Relaxed structures: Sn

Biaxial strain was applied to pure Sn in the (100) plane. Positive strain is tensile. The atoms and the rest of the lattice relaxed, so that the only stress is the imposed one.

Sn (I41/amd), relaxed in r2SCAN+D3(BJ)-ATM (our DFT code):
{"group": "I4_1/amd", "origin": 2, "cell": {"a": 5.846, "c": 3.175}, "sites": [["Sn", "4a", 0, 0.25, 0.875]]}

Sn (I41/amd), relaxed in MS1 (VASP):
{"group": "I4_1/amd", "origin": 2, "cell": {"a": 5.84, "c": 3.168}, "sites": [["Sn", "4a", 0, 0.25, 0.875]]}

Sn (I41/amd), -1.2% biaxial strain in the (100) plane, relaxed in r2SCAN (our DFT code):
{"group": "Imma", "cell": {"a": 5.804, "b": 5.947, "c": 3.157}, "sites": [["Sn", "4e", 0, 0.25, 0.1051]]}

Sn (I41/amd), -1.2% biaxial strain in the (100) plane, relaxed in PBEsol (our DFT code):
{"group": "Imma", "cell": {"a": 5.758, "b": 5.917, "c": 3.124}, "sites": [["Sn", "4e", 0, 0.25, 0.0979]]}

Sn (I41/amd), -1.2% biaxial strain in the (100) plane, relaxed in r2SCAN+D3(BJ)-ATM (our DFT code):
{"group": "Imma", "cell": {"a": 5.776, "b": 5.917, "c": 3.137}, "sites": [["Sn", "4e", 0, 0.25, 0.1047]]}

Sn (I41/amd), +1.2% biaxial strain in the (100) plane, relaxed in r2SCAN (our DFT code):
{"group": "Imma", "cell": {"a": 5.793, "b": 5.945, "c": 3.233}, "sites": [["Sn", "4e", 0, 0.25, 0.1034]]}

Sn (I41/amd), +1.2% biaxial strain in the (100) plane, relaxed in PBEsol (our DFT code):
{"group": "Imma", "cell": {"a": 5.716, "b": 5.898, "c": 3.2}, "sites": [["Sn", "4e", 0, 0.25, 0.0929]]}

Sn (I41/amd), +1.2% biaxial strain in the (100) plane, relaxed in r2SCAN+D3(BJ)-ATM (our DFT code):
{"group": "Imma", "cell": {"a": 5.763, "b": 5.916, "c": 3.213}, "sites": [["Sn", "4e", 0, 0.25, 0.1027]]}

Sn (I41/amd), +1.2% biaxial strain in the (100) plane, relaxed in MS1 (VASP):
{"group": "Imma", "cell": {"a": 5.697, "b": 5.91, "c": 3.206}, "sites": [["Sn", "4e", 0, 0.25, 0.0818]]}

Sn (I41/amd), +2.4% biaxial strain in the (100) plane, relaxed in r2SCAN (our DFT code):
{"group": "Imma", "cell": {"a": 5.693, "b": 6.016, "c": 3.272}, "sites": [["Sn", "4e", 0, 0.25, 0.0785]]}

Sn (I41/amd), +2.4% biaxial strain in the (100) plane, relaxed in PBEsol (our DFT code):
{"group": "Imma", "cell": {"a": 5.609, "b": 5.968, "c": 3.238}, "sites": [["Sn", "4e", 0, 0.25, 0.0613]]}

Sn (I41/amd), +2.4% biaxial strain in the (100) plane, relaxed in r2SCAN+D3(BJ)-ATM (our DFT code):
{"group": "Imma", "cell": {"a": 5.659, "b": 5.986, "c": 3.251}, "sites": [["Sn", "4e", 0, 0.25, 0.0754]]}

Sn (I41/amd), +2.4% biaxial strain in the (100) plane, relaxed in MS1 (VASP):
{"group": "Imma", "cell": {"a": 5.601, "b": 5.98, "c": 3.244}, "sites": [["Sn", "4e", 0, 0.25, 0.0557]]}

Sn (I41/amd), +2.4% biaxial strain in the (100) plane, other dimensions held, relaxed in r2SCAN (our DFT code):
{"group": "Imma", "cell": {"a": 5.875, "b": 6.016, "c": 3.272}, "sites": [["Sn", "4e", 0, 0.25, 0.1059]]}

Sn (I41/amd), +2.4% biaxial strain in the (100) plane, other dimensions held, relaxed in PBEsol (our DFT code):
{"group": "Imma", "cell": {"a": 5.828, "b": 5.968, "c": 3.238}, "sites": [["Sn", "4e", 0, 0.25, 0.1011]]}

Sn (I41/amd), +2.4% biaxial strain in the (100) plane, other dimensions held, relaxed in r2SCAN+D3(BJ)-ATM (our DFT code):
{"group": "Imma", "cell": {"a": 5.846, "b": 5.986, "c": 3.251}, "sites": [["Sn", "4e", 0, 0.25, 0.1056]]}

Sn (I41/amd), +2.4% biaxial strain in the (100) plane, other dimensions held, relaxed in MS1 (VASP):
{"group": "Imma", "cell": {"a": 5.84, "b": 5.98, "c": 3.244}, "sites": [["Sn", "4e", 0, 0.25, 0.0976]]}
